Relaxed structures: YAuSi

Films of YAuSi with (11-20) faces were cut to different thicknesses. Each has the bulk's composition, and bare surfaces. The in-plane lattice was held at the bulk's, and all atoms relaxed.

YAuSi (P63mc), relaxed in r2SCAN (our DFT code):
{"group": "P6_3mc", "cell": {"a": 4.254, "c": 7.908}, "sites": [["Au", "2b", "1/3", "2/3", 0.2466], ["Si", "2b", "1/3", "2/3", 0.7601], ["Y", "2a", 0, 0, 0.0023]]}

YAuSi (P63mc), relaxed in optB88-vdW (SIESTA) (doubtful: it relaxed to a cell whose proportions differ from the given one's by over 8%):
{"group": "P6_3mc", "cell": {"a": 4.38, "c": 7.442}, "sites": [["Au", "2b", "1/3", "2/3", 0.2229], ["Si", "2b", "1/3", "2/3", 0.7869], ["Y", "2a", 0, 0, 0.4992]]}

The (11-20) surface of YAuSi (P63mc), 4.3 Å film, relaxed in r2SCAN (our DFT code):
12
Lattice="7.9147 0 0 0 7.366 0 0 0 15.1286" pbc="T T F"
Au 5.913 1.119 6.414
Au 1.956 6.247 6.414
Si 1.954 1.438 6.455
Si 5.911 5.928 6.455
Y 3.934 3.683 6.888
Y 7.891 3.683 6.888
Y 3.934 0 8.24
Y 7.891 0 8.24
Si 5.911 2.245 8.673
Au 1.956 2.564 8.715
Au 5.913 4.802 8.715
Si 1.954 5.121 8.673

The (11-20) surface of YAuSi (P63mc), 4.3 Å film, relaxed in PBEsol (our DFT code):
12
Lattice="7.6305 0 0 0 7.3708 0 0 0 15.1286" pbc="T T F"
Au 5.7 1.157 6.42
Si 1.885 1.403 6.444
Si 5.7 5.967 6.444
Au 1.884 6.214 6.42
Y 3.792 3.686 6.86
Y 7.608 3.685 6.86
Y 3.792 0 8.269
Y 7.608 0 8.269
Si 5.7 2.282 8.684
Au 1.884 2.529 8.708
Au 5.7 4.842 8.708
Si 1.885 5.089 8.684

The (11-20) surface of YAuSi (P63mc), 4.3 Å film, relaxed in r2SCAN+D3(BJ)-ATM+SOC (our DFT code):
12
Lattice="7.9688 0 0 0 7.2958 0 0 0 15.1286" pbc="T T F"
Au 5.953 1.114 6.439
Si 1.968 1.411 6.447
Si 5.953 5.885 6.447
Au 1.968 6.182 6.439
Y 3.96 3.648 6.878
Y 7.945 3.648 6.878
Y 3.96 0 8.25
Y 7.945 0 8.25
Si 5.953 2.237 8.682
Au 1.968 2.534 8.689
Au 5.953 4.762 8.689
Si 1.968 5.059 8.682

The (11-20) surface of YAuSi (P63mc), 4.3 Å film, relaxed in optB88-vdW (SIESTA):
12
Lattice="7.442 0 0 0 7.5871 0 0 0 15.1286" pbc="T T F"
Au 5.561 1.284 6.341
Au 1.84 6.303 6.341
Si 1.837 1.455 6.358
Si 5.558 6.132 6.358
Y 3.698 3.793 6.896
Y 7.419 3.794 6.896
Y 3.698 0 8.233
Y 7.419 0 8.233
Si 5.558 2.338 8.77
Au 1.84 2.51 8.787
Au 5.561 5.077 8.787
Si 1.837 5.249 8.77

The (11-20) surface of YAuSi (P63mc), 6.4 Å film, relaxed in r2SCAN (our DFT code):
18
Lattice="7.9147 0 0 0 7.366 0 0 0 17.2572" pbc="T T F"
Si 1.716 1.428 6.299
Si 5.673 5.938 6.299
Au 6.137 0.99 6.656
Y 3.903 3.611 6.675
Y 7.86 3.755 6.675
Au 2.18 6.376 6.656
Y 4.06 0.06 8.629
Au 1.937 2.305 8.629
Si 5.894 2.577 8.629
Si 1.937 4.789 8.629
Au 5.894 5.061 8.629
Y 0.102 7.306 8.629
Au 6.137 0.99 10.601
Y 3.903 3.611 10.583
Y 7.86 3.755 10.583
Au 2.18 6.376 10.601
Si 1.716 1.428 10.958
Si 5.673 5.938 10.958

The (11-20) surface of YAuSi (P63mc), 6.4 Å film, relaxed in PBEsol (our DFT code):
18
Lattice="7.6305 0 0 0 7.3708 0 0 0 17.2572" pbc="T T F"
Si 1.371 1.284 6.346
Si 5.186 6.087 6.346
Au 6.278 1.06 6.619
Y 3.713 3.446 6.646
Y 7.528 3.925 6.646
Au 2.463 6.31 6.619
Y 3.982 0.291 8.629
Au 1.692 2.323 8.629
Si 5.733 2.578 8.629
Si 1.918 4.793 8.629
Au 5.507 5.048 8.629
Y 0.167 7.08 8.629
Au 6.278 1.06 10.639
Y 3.713 3.446 10.611
Y 7.528 3.925 10.611
Au 2.463 6.31 10.639
Si 1.371 1.284 10.912
Si 5.186 6.087 10.912

The (11-20) surface of YAuSi (P63mc), 6.4 Å film, relaxed in r2SCAN+D3(BJ)-ATM+SOC (our DFT code):
18
Lattice="7.9688 0 0 0 7.2958 0 0 0 17.2572" pbc="T T F"
Si 1.745 1.4 6.312
Si 5.729 5.895 6.312
Au 6.153 1.007 6.674
Y 3.937 3.576 6.681
Y 7.922 3.72 6.681
Au 2.169 6.289 6.674
Y 4.072 0.051 8.629
Au 1.964 2.278 8.629
Si 5.939 2.559 8.629
Si 1.954 4.737 8.629
Au 5.948 5.018 8.629
Y 0.088 7.244 8.629
Au 6.153 1.007 10.583
Y 3.937 3.576 10.577
Y 7.922 3.72 10.577
Au 2.169 6.289 10.583
Si 1.745 1.4 10.946
Si 5.729 5.895 10.946

The (11-20) surface of YAuSi (P63mc), 6.4 Å film, relaxed in optB88-vdW (SIESTA):
18
Lattice="7.442 0 0 0 7.5871 0 0 0 17.2572" pbc="T T F"
Si 1.38 1.354 6.226
Si 5.101 6.233 6.226
Au 6.116 1.101 6.519
Au 2.395 6.486 6.519
Y 3.618 3.529 6.61
Y 7.339 4.058 6.61
Y 3.849 0.285 8.629
Au 1.603 2.357 8.629
Si 5.609 2.645 8.629
Si 1.888 4.942 8.629
Au 5.324 5.231 8.629
Y 0.128 7.302 8.629
Y 3.618 3.529 10.647
Y 7.339 4.058 10.647
Au 6.116 1.101 10.738
Au 2.395 6.486 10.738
Si 1.38 1.354 11.031
Si 5.101 6.233 11.031

The (11-20) surface of YAuSi (P63mc), 8.5 Å film, relaxed in r2SCAN (our DFT code):
24
Lattice="7.9147 0 0 0 7.366 0 0 0 19.3859" pbc="T T F"
Si 1.889 1.464 6.425
Si 5.846 5.902 6.425
Au 5.966 0.98 6.583
Au 2.008 6.386 6.583
Y 3.922 3.673 6.684
Y 7.879 3.693 6.684
Si 5.883 2.519 8.537
Si 1.926 4.847 8.537
Y 7.911 0.001 8.593
Y 3.954 7.365 8.593
Au 1.988 2.383 8.759
Au 5.945 4.983 8.759
Au 5.945 1.3 10.627
Au 1.988 6.066 10.627
Si 1.926 1.164 10.848
Y 3.954 3.682 10.793
Y 7.911 3.684 10.793
Si 5.883 6.202 10.848
Y 7.879 0.01 12.702
Y 3.922 7.356 12.702
Au 2.008 2.703 12.803
Au 5.966 4.663 12.803
Si 5.846 2.219 12.961
Si 1.889 5.147 12.961

The (11-20) surface of YAuSi (P63mc), 8.5 Å film, relaxed in PBEsol (our DFT code):
24
Lattice="7.6305 0 0 0 7.3708 0 0 0 19.3859" pbc="T T F"
Si 1.407 1.34 6.378
Si 5.222 6.031 6.378
Au 6.212 0.941 6.6
Y 3.701 3.574 6.647
Y 7.517 3.796 6.647
Au 2.397 6.43 6.6
Si 5.616 2.491 8.509
Si 1.801 4.879 8.509
Y 3.89 0.07 8.726
Au 1.928 2.358 8.686
Au 5.743 5.013 8.686
Y 0.075 7.301 8.726
Au 5.743 1.327 10.7
Y 0.075 3.615 10.66
Y 3.89 3.755 10.66
Au 1.928 6.043 10.7
Si 1.801 1.194 10.877
Si 5.616 6.177 10.877
Y 7.517 0.111 12.739
Y 3.701 7.26 12.739
Au 2.397 2.745 12.786
Au 6.212 4.626 12.786
Si 5.222 2.345 13.008
Si 1.407 5.025 13.008

The (11-20) surface of YAuSi (P63mc), 8.5 Å film, relaxed in r2SCAN+D3(BJ)-ATM+SOC (our DFT code):
24
Lattice="7.9688 0 0 0 7.2958 0 0 0 19.3859" pbc="T T F"
Si 1.9 1.441 6.433
Si 5.885 5.855 6.433
Au 6.008 0.986 6.622
Au 2.023 6.31 6.622
Y 3.95 3.631 6.693
Y 7.935 3.665 6.693
Y 7.963 0.003 8.623
Si 5.924 2.498 8.556
Si 1.939 4.798 8.556
Y 3.979 7.293 8.623
Au 2.002 2.358 8.749
Au 5.986 4.937 8.749
Au 5.986 1.289 10.637
Au 2.002 6.006 10.637
Si 1.939 1.15 10.83
Y 3.979 3.645 10.763
Y 7.963 3.65 10.763
Si 5.924 6.146 10.83
Y 7.935 0.017 12.692
Y 3.95 7.279 12.692
Au 2.023 2.662 12.764
Au 6.008 4.634 12.764
Si 5.885 2.207 12.953
Si 1.9 5.089 12.953

The (11-20) surface of YAuSi (P63mc), 8.5 Å film, relaxed in optB88-vdW (SIESTA):
24
Lattice="7.442 0 0 0 7.5871 0 0 0 19.3859" pbc="T T F"
Si 1.438 1.429 6.25
Si 5.159 6.159 6.25
Au 6.067 0.974 6.454
Au 2.346 6.613 6.454
Y 3.598 3.715 6.569
Y 7.319 3.873 6.569
Si 5.396 2.551 8.464
Si 1.675 5.036 8.464
Y 3.781 0.042 8.637
Y 0.06 7.545 8.637
Au 1.913 2.43 8.681
Au 5.634 5.157 8.681
Au 5.634 1.364 10.705
Y 0.06 3.751 10.748
Y 3.781 3.836 10.748
Au 1.913 6.223 10.705
Si 1.675 1.242 10.921
Si 5.396 6.345 10.921
Y 7.319 0.079 12.817
Y 3.598 7.508 12.817
Au 2.346 2.82 12.932
Au 6.067 4.767 12.932
Si 5.159 2.365 13.136
Si 1.438 5.222 13.136

The (11-20) surface of YAuSi (P63mc), 10.6 Å film, relaxed in r2SCAN (our DFT code):
30
Lattice="7.9147 0 0 0 7.366 0 0 0 21.5145" pbc="T T F"
Si 1.729 1.444 6.345
Si 5.686 5.922 6.345
Au 6.067 0.979 6.643
Au 2.109 6.387 6.643
Y 3.914 3.63 6.691
Y 7.872 3.736 6.691
Y 3.999 0.019 8.609
Si 5.884 2.514 8.619
Si 1.927 4.852 8.619
Y 0.042 7.347 8.609
Au 1.983 2.38 8.661
Au 5.941 4.986 8.661
Si 1.864 1.194 10.757
Au 6.045 1.253 10.757
Y 3.942 3.64 10.757
Y 7.9 3.726 10.757
Au 2.088 6.113 10.757
Si 5.822 6.172 10.757
Y 3.999 0.019 12.906
Au 1.983 2.38 12.853
Si 5.884 2.514 12.895
Si 1.927 4.852 12.895
Au 5.941 4.986 12.853
Y 0.042 7.347 12.906
Y 3.914 3.63 14.824
Y 7.872 3.736 14.824
Au 6.067 0.979 14.871
Au 2.109 6.387 14.871
Si 1.729 1.444 15.17
Si 5.686 5.922 15.17

The (11-20) surface of YAuSi (P63mc), 10.6 Å film, relaxed in PBEsol (our DFT code):
30
Lattice="7.6305 0 0 0 7.3708 0 0 0 21.5145" pbc="T T F"
Si 1.32 1.312 6.354
Si 5.136 6.058 6.354
Au 6.23 0.958 6.617
Au 2.414 6.413 6.617
Y 3.728 3.513 6.669
Y 7.543 3.858 6.669
Au 1.775 2.377 8.627
Si 5.696 2.508 8.581
Si 1.881 4.862 8.581
Au 5.591 4.994 8.627
Y 3.924 0.184 8.707
Y 0.109 7.187 8.707
Si 1.798 1.198 10.757
Au 5.966 1.286 10.757
Y 3.773 3.546 10.757
Y 7.588 3.824 10.757
Au 2.151 6.085 10.757
Si 5.613 6.173 10.757
Y 3.924 0.184 12.807
Y 0.109 7.187 12.807
Au 1.775 2.377 12.887
Si 5.696 2.508 12.933
Si 1.881 4.862 12.933
Au 5.591 4.994 12.887
Y 3.728 3.513 14.845
Y 7.543 3.858 14.845
Au 6.23 0.958 14.898
Au 2.414 6.413 14.898
Si 1.32 1.312 15.16
Si 5.136 6.058 15.16

The (11-20) surface of YAuSi (P63mc), 10.6 Å film, relaxed in r2SCAN+D3(BJ)-ATM+SOC (our DFT code):
30
Lattice="7.9688 0 0 0 7.2958 0 0 0 21.5145" pbc="T T F"
Si 1.736 1.416 6.371
Si 5.721 5.88 6.371
Au 6.104 0.984 6.682
Y 3.941 3.59 6.714
Y 7.926 3.706 6.714
Au 2.119 6.312 6.682
Y 4.021 0.018 8.64
Si 5.928 2.492 8.639
Si 1.944 4.804 8.639
Y 0.037 7.277 8.64
Au 2.003 2.357 8.67
Au 5.987 4.939 8.67
Si 1.895 1.185 10.757
Au 6.074 1.245 10.757
Y 3.972 3.613 10.757
Y 7.956 3.683 10.757
Au 2.089 6.051 10.757
Si 5.88 6.11 10.757
Au 2.003 2.357 12.844
Au 5.987 4.939 12.844
Y 4.021 0.018 12.875
Si 5.928 2.492 12.875
Si 1.944 4.804 12.875
Y 0.037 7.277 12.875
Au 6.104 0.984 14.832
Y 3.941 3.59 14.8
Y 7.926 3.706 14.8
Au 2.119 6.312 14.832
Si 1.736 1.416 15.143
Si 5.721 5.88 15.143

The (11-20) surface of YAuSi (P63mc), 10.6 Å film, relaxed in optB88-vdW (SIESTA):
30
Lattice="7.442 0 0 0 7.5871 0 0 0 21.5145" pbc="T T F"
Si 1.398 1.388 6.205
Si 5.119 6.199 6.205
Au 6.094 1.065 6.464
Au 2.373 6.522 6.464
Y 3.648 3.594 6.568
Y 7.369 3.993 6.568
Y 3.799 0.249 8.55
Y 0.078 7.338 8.55
Au 1.673 2.427 8.606
Si 5.54 2.597 8.551
Si 1.819 4.99 8.551
Au 5.394 5.16 8.606
Si 1.488 1.177 10.757
Au 6.017 1.296 10.757
Y 3.671 3.53 10.757
Y 7.392 4.057 10.757
Au 2.296 6.291 10.757
Si 5.21 6.41 10.757
Au 1.673 2.427 12.909
Au 5.394 5.16 12.909
Y 3.799 0.249 12.965
Si 5.54 2.597 12.964
Si 1.819 4.99 12.964
Y 0.078 7.338 12.965
Y 3.648 3.594 14.946
Y 7.369 3.993 14.946
Au 6.094 1.065 15.051
Au 2.373 6.522 15.051
Si 1.398 1.388 15.309
Si 5.119 6.199 15.309
